ZrNb2W3 (P4/mmm)

This crystal was derived from TaNb2W3 (P4/mmm) by replacing Ta by Mo, then replacing Mo by Zr.

Structure relaxed by r2SCAN in our DFT code. Relaxed separately: the hybrid HSE06 (our DFT code), PBEsol (our DFT code) and the machine-learned potential PET-MAD-S 1.6.

Computing times, on virtual CPUs of a shared AMD EPYC server
Method | k-points | One run
r2SCAN (our DFT code) | 11×11×4 | 36 s on 1 CPU
r2SCAN (VASP) | 11×11×4 | not given
PBEsol (our DFT code) | 11×11×4 | 29 s on 1 CPU
TPSS (VASP) | 11×11×4 | not given
SCAN+rVV10 (VASP) | 11×11×4 | not given
HSE06 (our DFT code) | 9×9×3 | 31 s on 4 CPUs
HISS (our DFT code) | 9×9×3 | 35 s on 4 CPUs
PET-MAD-S 1.6 | n/a | under 1 s on 1 CPU
PBEsol+DMFT (w2dynamics) | 12×12×4 | not given
One run is the wall time to compute the 6-atom cell from scratch, at fixed geometry with those k-points, plus any analysis of its bands, orbitals and charges, which differs between methods. DMFT's k-points and times are for primitive cells, which can have fewer atoms, and one run covers its bands and all the iterations of its loop.

HSE06 tends to make a metal's bands too wide and its moments too large, so a GGA is often nearer to measurement. The density of states is a broadened average over interpolated bands, and can be 20% or more from the value at the Fermi level itself.

Property | r2SCAN | HSE06 | PBEsol | PET-MAD-S 1.6
Formation energy (eV/atom) | 0.077 | 0.104 | 0.048 | 0.071
Volume per atom (Å³) | 17.47 | 17.32 | 17.06 | 17.61
Bulk modulus (GPa) | n/a | 216 | 215 | 162
Density of states at E_F (states/eV per atom) | 0.98 | 0.86 | 0.98 | n/a
Shear modulus (GPa) | n/a | n/a | 62 | 49
Debye temperature from elasticity (K) | n/a | n/a | 280 | 250
Highest phonon at Γ (cm⁻¹) | 241 | 253 | 242 | 222

It has no band gap in r2SCAN, and the states at the Fermi level are mainly W d and Nb d. It has none in HSE06 or HISS either. Dynamical mean-field theory (PBEsol+DMFT in w2dynamics; U = 3 eV and J = 0.48 eV on Nb d) describes the paramagnet at 600 K. Such results depend on U and J. The paramagnet is a Fermi liquid. It has a mass enhancement of 1.0 and no large unscreened d moment.

At 0 K, r2SCAN finds no imaginary vibration at the zone centre. In r2SCAN it is unstable against its elements.

The crystal is tetragonal (P4/mmm). Its primitive cell in extended XYZ format, in Å:
6
Lattice="3.2473 0 0 0 3.2473 0 0 0 9.9388" pbc="T T T"
Nb 0 0 3.342
Nb 0 0 6.596
Zr 0 0 0
W 1.624 1.624 4.969
W 1.624 1.624 1.798
W 1.624 1.624 8.141